Relaxed structures: Zr2FeAl3

In Zr2FeAl3, every Al atom was replaced by Si, Zn or In. Each began in the structure of Zr2FeAl3, and the atoms and the lattice relaxed within its symmetry.

Zr2FeAl3 (P63/mmc), spin-polarized, not the ground state, relaxed in SOGGA11 (VASP):
{"group": "P6_3/mmc", "cell": {"a": 5.305, "c": 8.388}, "sites": [["Al", "6h", 0.1651, 0.3303, 0.75], ["Fe", "2a", 0, 0, 0], ["Zr", "4f", "1/3", "2/3", 0.0576]]}

Zr2FeAl3 (P63/mmc), spin-polarized, not the ground state, relaxed in r2SCAN (our DFT code) (doubtful):
{"group": "P6_3/mmc", "cell": {"a": 5.261, "c": 8.475}, "sites": [["Al", "6h", 0.1664, 0.3328, 0.75], ["Fe", "2a", 0, 0, 0], ["Zr", "4f", "1/3", "2/3", 0.0592]]}

Zr2FeAl3 (P63/mmc), spin-polarized, not the ground state, relaxed in HSE06 (our DFT code) (doubtful):
{"group": "P6_3/mmc", "cell": {"a": 5.323, "c": 8.462}, "sites": [["Al", "6h", 0.169, 0.3381, 0.75], ["Fe", "2a", 0, 0, 0], ["Zr", "4f", "1/3", "2/3", 0.0612]]}

Zr2FeSi3 (P63/mmc), relaxed in SOGGA11 (VASP):
{"group": "P6_3/mmc", "cell": {"a": 5.197, "c": 7.767}, "sites": [["Fe", "2a", 0, 0, 0], ["Si", "6h", 0.1655, 0.331, 0.75], ["Zr", "4f", "1/3", "2/3", 0.0639]]}

Zr2FeZn3 (P63/mmc), spin-polarized, relaxed in SOGGA11 (VASP):
{"group": "P6_3/mmc", "cell": {"a": 5.193, "c": 8.672}, "sites": [["Fe", "2a", 0, 0, 0], ["Zn", "6h", 0.1665, 0.3331, 0.75], ["Zr", "4f", "1/3", "2/3", 0.05]]}

Zr2FeZn3 (P63/mmc), spin-polarized, relaxed in r2SCAN (our DFT code) (doubtful):
{"group": "P6_3/mmc", "cell": {"a": 5.143, "c": 8.526}, "sites": [["Fe", "2a", 0, 0, 0], ["Zn", "6h", 0.1666, 0.3332, 0.75], ["Zr", "4f", "1/3", "2/3", 0.0578]]}

Zr2FeIn3 (P63/mmc), spin-polarized, not the ground state, unstable to distortion according to a learned potential, relaxed in SOGGA11 (VASP):
{"group": "P6_3/mmc", "cell": {"a": 5.816, "c": 8.762}, "sites": [["Fe", "2a", 0, 0, 0], ["In", "6h", 0.1682, 0.3363, 0.75], ["Zr", "4f", "1/3", "2/3", 0.0636]]}

Zr2FeIn3 (P63/mmc), spin-polarized, not the ground state, unstable to distortion according to a learned potential, relaxed in r2SCAN (our DFT code) (doubtful):
{"group": "P6_3/mmc", "cell": {"a": 5.714, "c": 8.68}, "sites": [["Fe", "2a", 0, 0, 0], ["In", "6h", 0.1685, 0.3371, 0.75], ["Zr", "4f", "1/3", "2/3", 0.0623]]}

Zr2FeIn3 (P63/mmc), spin-polarized, not the ground state, unstable to distortion according to a learned potential, relaxed in HSE06 (our DFT code) (doubtful):
{"group": "P6_3/mmc", "cell": {"a": 5.714, "c": 8.75}, "sites": [["Fe", "2a", 0, 0, 0], ["In", "6h", 0.1696, 0.3392, 0.75], ["Zr", "4f", "1/3", "2/3", 0.0627]]}

Zr2FeIn3 (P63/mmc), held on the lattice of Zr2FeAl3, spin-polarized, relaxed in PBEsol (our DFT code):
{"group": "P6_3/mmc", "cell": {"a": 5.215, "c": 8.247}, "sites": [["Fe", "2a", 0, 0, 0], ["In", "6h", 0.1673, 0.3346, 0.75], ["Zr", "4f", "1/3", "2/3", 0.0595]]}

Zr2FeIn3 (P63/mmc), held on the lattice of Zr2FeAl3, spin-polarized, relaxed in SOGGA11 (VASP):
{"group": "P6_3/mmc", "cell": {"a": 5.305, "c": 8.379}, "sites": [["Fe", "2a", 0, 0, 0], ["In", "6h", 0.1675, 0.3351, 0.75], ["Zr", "4f", "1/3", "2/3", 0.0603]]}

Zr2FeIn3 (P63/mmc), held on the lattice of Zr2FeAl3, spin-polarized, relaxed in r2SCAN (our DFT code) (doubtful):
{"group": "P6_3/mmc", "cell": {"a": 5.261, "c": 8.475}, "sites": [["Fe", "2a", 0, 0, 0], ["In", "6h", 0.1679, 0.3358, 0.75], ["Zr", "4f", "1/3", "2/3", 0.0603]]}
